Relaxed structures: ZrAlB4

Biaxial strain was applied to ZrAlB4 in the (001) plane. Positive strain is tensile. Indices refer to the conventional cell of the ordered crystal (Pmmm). On the hexagonal axes of the simpler crystal in which Al and Zr aren't told apart, (001) is of the type {10-10}. The atoms and the rest of the lattice relaxed, so that the only stress is the imposed one.

ZrAlB4 (Pmmm), relaxed in PBEsol (GPAW):
{"group": "Pmmm", "cell": {"a": 3.096, "b": 3.389, "c": 5.301}, "sites": [["Al", "1a", 0, 0, 0], ["B", "2r", 0, 0.5, 0.3268], ["B", "2t", 0.5, 0.5, 0.1623], ["Zr", "1d", 0.5, 0, 0.5]]}

ZrAlB4 (Pmmm), relaxed in LDA (CP2K):
{"group": "Pmmm", "cell": {"a": 3.072, "b": 3.366, "c": 5.255}, "sites": [["Al", "1a", 0, 0, 0], ["B", "2r", 0, 0.5, 0.3263], ["B", "2t", 0.5, 0.5, 0.1621], ["Zr", "1d", 0.5, 0, 0.5]]}

ZrAlB4 (Pmmm), -1% biaxial strain in the (001) plane, relaxed in PBE (VASP):
{"group": "Pmmm", "cell": {"a": 3.081, "b": 3.389, "c": 5.343}, "sites": [["Al", "1a", 0, 0, 0], ["B", "2r", 0, 0.5, 0.3256], ["B", "2t", 0.5, 0.5, 0.1616], ["Zr", "1d", 0.5, 0, 0.5]]}

ZrAlB4 (Pmmm), -1% biaxial strain in the (001) plane, relaxed in PBEsol (GPAW):
{"group": "Pmmm", "cell": {"a": 3.065, "b": 3.355, "c": 5.322}, "sites": [["Al", "1a", 0, 0, 0], ["B", "2r", 0, 0.5, 0.3263], ["B", "2t", 0.5, 0.5, 0.1619], ["Zr", "1d", 0.5, 0, 0.5]]}

ZrAlB4 (Pmmm), -1% biaxial strain in the (001) plane, relaxed in LDA (CP2K):
{"group": "Pmmm", "cell": {"a": 3.041, "b": 3.332, "c": 5.275}, "sites": [["Al", "1a", 0, 0, 0], ["B", "2r", 0, 0.5, 0.3258], ["B", "2t", 0.5, 0.5, 0.1617], ["Zr", "1d", 0.5, 0, 0.5]]}

ZrAlB4 (Pmmm), +1% biaxial strain in the (001) plane, relaxed in PBE (VASP):
{"group": "Pmmm", "cell": {"a": 3.143, "b": 3.458, "c": 5.299}, "sites": [["Al", "1a", 0, 0, 0], ["B", "2r", 0, 0.5, 0.3268], ["B", "2t", 0.5, 0.5, 0.1623], ["Zr", "1d", 0.5, 0, 0.5]]}

ZrAlB4 (Pmmm), +1% biaxial strain in the (001) plane, relaxed in PBEsol (GPAW):
{"group": "Pmmm", "cell": {"a": 3.127, "b": 3.423, "c": 5.28}, "sites": [["Al", "1a", 0, 0, 0], ["B", "2r", 0, 0.5, 0.3272], ["B", "2t", 0.5, 0.5, 0.1626], ["Zr", "1d", 0.5, 0, 0.5]]}

ZrAlB4 (Pmmm), +1% biaxial strain in the (001) plane, relaxed in LDA (CP2K):
{"group": "Pmmm", "cell": {"a": 3.103, "b": 3.399, "c": 5.235}, "sites": [["Al", "1a", 0, 0, 0], ["B", "2r", 0, 0.5, 0.3268], ["B", "2t", 0.5, 0.5, 0.1625], ["Zr", "1d", 0.5, 0, 0.5]]}

ZrAlB4 (Pmmm), +2% biaxial strain in the (001) plane, relaxed in PBE (VASP):
{"group": "Pmmm", "cell": {"a": 3.174, "b": 3.492, "c": 5.278}, "sites": [["Al", "1a", 0, 0, 0], ["B", "2r", 0, 0.5, 0.3272], ["B", "2t", 0.5, 0.5, 0.1626], ["Zr", "1d", 0.5, 0, 0.5]]}

ZrAlB4 (Pmmm), +2% biaxial strain in the (001) plane, relaxed in PBEsol (GPAW):
{"group": "Pmmm", "cell": {"a": 3.158, "b": 3.457, "c": 5.26}, "sites": [["Al", "1a", 0, 0, 0], ["B", "2r", 0, 0.5, 0.3275], ["B", "2t", 0.5, 0.5, 0.163], ["Zr", "1d", 0.5, 0, 0.5]]}

ZrAlB4 (Pmmm), +2% biaxial strain in the (001) plane, relaxed in LDA (CP2K):
{"group": "Pmmm", "cell": {"a": 3.133, "b": 3.433, "c": 5.215}, "sites": [["Al", "1a", 0, 0, 0], ["B", "2r", 0, 0.5, 0.3272], ["B", "2t", 0.5, 0.5, 0.1628], ["Zr", "1d", 0.5, 0, 0.5]]}

ZrAlB4 (Pmmm), +2% biaxial strain in the (001) plane, other dimensions held, relaxed in PBE (VASP):
{"group": "Pmmm", "cell": {"a": 3.174, "b": 3.492, "c": 5.321}, "sites": [["Al", "1a", 0, 0, 0], ["B", "2r", 0, 0.5, 0.3272], ["B", "2t", 0.5, 0.5, 0.1624], ["Zr", "1d", 0.5, 0, 0.5]]}

ZrAlB4 (Pmmm), +2% biaxial strain in the (001) plane, other dimensions held, relaxed in PBEsol (GPAW):
{"group": "Pmmm", "cell": {"a": 3.158, "b": 3.457, "c": 5.301}, "sites": [["Al", "1a", 0, 0, 0], ["B", "2r", 0, 0.5, 0.3276], ["B", "2t", 0.5, 0.5, 0.1628], ["Zr", "1d", 0.5, 0, 0.5]]}

ZrAlB4 (Pmmm), +2% biaxial strain in the (001) plane, other dimensions held, relaxed in LDA (CP2K):
{"group": "Pmmm", "cell": {"a": 3.133, "b": 3.433, "c": 5.255}, "sites": [["Al", "1a", 0, 0, 0], ["B", "2r", 0, 0.5, 0.3273], ["B", "2t", 0.5, 0.5, 0.1627], ["Zr", "1d", 0.5, 0, 0.5]]}
